Relaxed structures: ScCu4Al

In ScCu4Al, every Al atom was replaced by Zn or Ga. Each began in the structure of ScCu4Al, and the atoms and the lattice relaxed within its symmetry.

ScCu4Al (F-43m), relaxed in rev-vdW-DF2 (VASP):
{"group": "F-43m", "cell": {"a": 6.925}, "sites": [["Al", "4c", 0.25, 0.25, 0.25], ["Cu", "16e", 0.1247, 0.1247, 0.6247], ["Sc", "4a", 0, 0, 0]]}

ScCu4Al (F-43m), relaxed in SCAN+rVV10 (VASP):
{"group": "F-43m", "cell": {"a": 6.837}, "sites": [["Al", "4c", 0.25, 0.25, 0.25], ["Cu", "16e", 0.1244, 0.1244, 0.6244], ["Sc", "4a", 0, 0, 0]]}

ScCu4Al (F-43m), relaxed in r2SCAN+rVV10 (our DFT code):
{"group": "F-43m", "cell": {"a": 6.87}, "sites": [["Al", "4c", 0.25, 0.25, 0.25], ["Cu", "16e", 0.1247, 0.1247, 0.6247], ["Sc", "4a", 0, 0, 0]]}

ScCu4Al (F-43m), relaxed in HSE12s (our DFT code):
{"group": "F-43m", "cell": {"a": 6.979}, "sites": [["Al", "4c", 0.25, 0.25, 0.25], ["Cu", "16e", 0.1248, 0.1248, 0.6248], ["Sc", "4a", 0, 0, 0]]}

ScCu4Al (F-43m), relaxed in vdW-DF-C09 (SIESTA):
{"group": "F-43m", "cell": {"a": 6.883}, "sites": [["Al", "4c", 0.25, 0.25, 0.25], ["Cu", "16e", 0.1248, 0.1248, 0.6248], ["Sc", "4a", 0, 0, 0]]}

ScCu4Zn (F-43m), relaxed in rev-vdW-DF2 (VASP):
{"group": "F-43m", "cell": {"a": 6.908}, "sites": [["Cu", "16e", 0.1245, 0.1245, 0.6245], ["Sc", "4a", 0, 0, 0], ["Zn", "4c", 0.25, 0.25, 0.25]]}

ScCu4Zn (F-43m), relaxed in SCAN+rVV10 (VASP):
{"group": "F-43m", "cell": {"a": 6.812}, "sites": [["Cu", "16e", 0.1244, 0.1244, 0.6244], ["Sc", "4a", 0, 0, 0], ["Zn", "4c", 0.25, 0.25, 0.25]]}

ScCu4Zn (F-43m), relaxed in r2SCAN+rVV10 (our DFT code):
{"group": "F-43m", "cell": {"a": 6.842}, "sites": [["Cu", "16e", 0.1244, 0.1244, 0.6244], ["Sc", "4a", 0, 0, 0], ["Zn", "4c", 0.25, 0.25, 0.25]]}

ScCu4Zn (F-43m), relaxed in HSE06 (our DFT code):
{"group": "F-43m", "cell": {"a": 6.954}, "sites": [["Cu", "16e", 0.1244, 0.1244, 0.6244], ["Sc", "4a", 0, 0, 0], ["Zn", "4c", 0.25, 0.25, 0.25]]}

ScCu4Ga (F-43m), relaxed in rev-vdW-DF2 (VASP):
{"group": "F-43m", "cell": {"a": 6.917}, "sites": [["Cu", "16e", 0.1249, 0.1249, 0.6249], ["Ga", "4c", 0.25, 0.25, 0.25], ["Sc", "4a", 0, 0, 0]]}

ScCu4Ga (F-43m), relaxed in SCAN+rVV10 (VASP):
{"group": "F-43m", "cell": {"a": 6.821}, "sites": [["Cu", "16e", 0.1247, 0.1247, 0.6247], ["Ga", "4c", 0.25, 0.25, 0.25], ["Sc", "4a", 0, 0, 0]]}

ScCu4Ga (F-43m), relaxed in r2SCAN+rVV10 (our DFT code):
{"group": "F-43m", "cell": {"a": 6.854}, "sites": [["Cu", "16e", 0.1248, 0.1248, 0.6248], ["Ga", "4c", 0.25, 0.25, 0.25], ["Sc", "4a", 0, 0, 0]]}

ScCu4Ga (F-43m), relaxed in HSE12s (our DFT code):
{"group": "F-43m", "cell": {"a": 6.965}, "sites": [["Cu", "16e", 0.1249, 0.1249, 0.6249], ["Ga", "4c", 0.25, 0.25, 0.25], ["Sc", "4a", 0, 0, 0]]}

ScCu4Ga (F-43m), relaxed in vdW-DF-C09 (SIESTA):
{"group": "F-43m", "cell": {"a": 6.869}, "sites": [["Cu", "16e", 0.1249, 0.1249, 0.6249], ["Ga", "4c", 0.25, 0.25, 0.25], ["Sc", "4a", 0, 0, 0]]}
